Crystal record: MgCoGaO4 (Imma)

The starting structure is that of ZnFeGaO4 (Imma), with Fe replaced by Co, and Zn replaced by Mg.

VASP relaxed the atoms and the lattice in PBE+U, with PBE PAW potentials (O, Mg, Co, Ga_d), a 520 eV cutoff, Gaussian smearing of 0.05 eV, U = 3.32 eV on Co d and 5×5×5 k-points along the computed cell's own vectors. r2SCAN was run once at that geometry, with no U, from the same starting spins. The spins are collinear and spin–orbit coupling is left out, so no moment has an orbital part. An atom's moment is the part within a sphere round it, so the atoms' moments needn't add up to the cell's.

Computing times, on virtual CPUs of a shared Intel Xeon server
Method | k-points | Work | Runs | Total CPU time
PBE+U (VASP) | 5×5×5 | 1 cell of 14 atoms, relaxed | 24 | 27 h
r2SCAN (VASP) | 5×5×5 | 1 cell of 14 atoms, fixed geometry | 1 | 26 min
A total includes any relaxation, mostly from another method's geometry, and further runs for band edges, spin states, other properties or references, whose cells and meshes can differ.

The PBE+U formation energy is against the pure elements, each relaxed by the same method but with no U on Co. It includes the fitted corrections of Wang et al. (2021) that the Materials Project uses: −0.687 eV for each O and −1.638 eV for each Co. In a test on known compounds, such values lay typically 0.05 eV per atom from measured enthalpies, and over 0.18 in one case of ten. It doesn't show whether the crystal is stable against other compounds.

The crystal is orthorhombic (Imma). Its 14-atom cell in extended XYZ format, in Å:
14
Lattice="-2.9438 2.9302 4.1589 2.9438 -2.9302 4.1589 2.9438 2.9302 -4.1589" pbc="T T T"
O 4.245 1.465 0.068
O 1.643 1.465 0.068
O -1.301 1.465 4.091
O 1.301 1.465 4.091
O 2.944 0.119 1.941
O 2.944 2.811 1.941
O 0 2.811 2.218
O 0 0.119 2.218
Mg 2.944 -1.465 3.084
Mg 0 4.395 1.074
Co 0 0 4.159
Co 2.944 0 0
Ga 1.472 1.465 2.079
Ga -1.472 1.465 2.079

Spin moments in μB, in the same order of atoms:
PBE+U: 0.00 0.00 0.00 0.00 0.00 0.00 0.00 0.00 0.00 0.00 0.00 0.00 0.00 0.00
r2SCAN: 0.00 0.00 0.00 0.00 0.00 0.00 0.00 0.00 0.00 0.00 0.00 0.00 0.00 0.00

Property | Method and value
Net spin moment of the 14-atom cell | PBE+U gives 0.00 μB, r2SCAN gives 0.01 μB
Formation energy | PBE+U gives −2.188 eV/atom
Volume | PBE+U gives 10.25 Å³ per atom

In PBE+U the state given has no atom with a moment of 0.1 μB or more, and a gap at the computed k-points. Its spins started with sizes of 0.6 μB on Co. The crystal was first relaxed from a start with parallel spins, and two other patterns of signs were then tried at that geometry. Both ended with much the same moments as the first. An order that wasn't tried may lie lower. The same was done from high starting moments on Co, which ended 69 meV per atom higher, with up to 3.1 μB on Co. The relaxation kept the symmetry of the atoms and their starting spins. Any distortions of under 0.02 Å were then averaged out.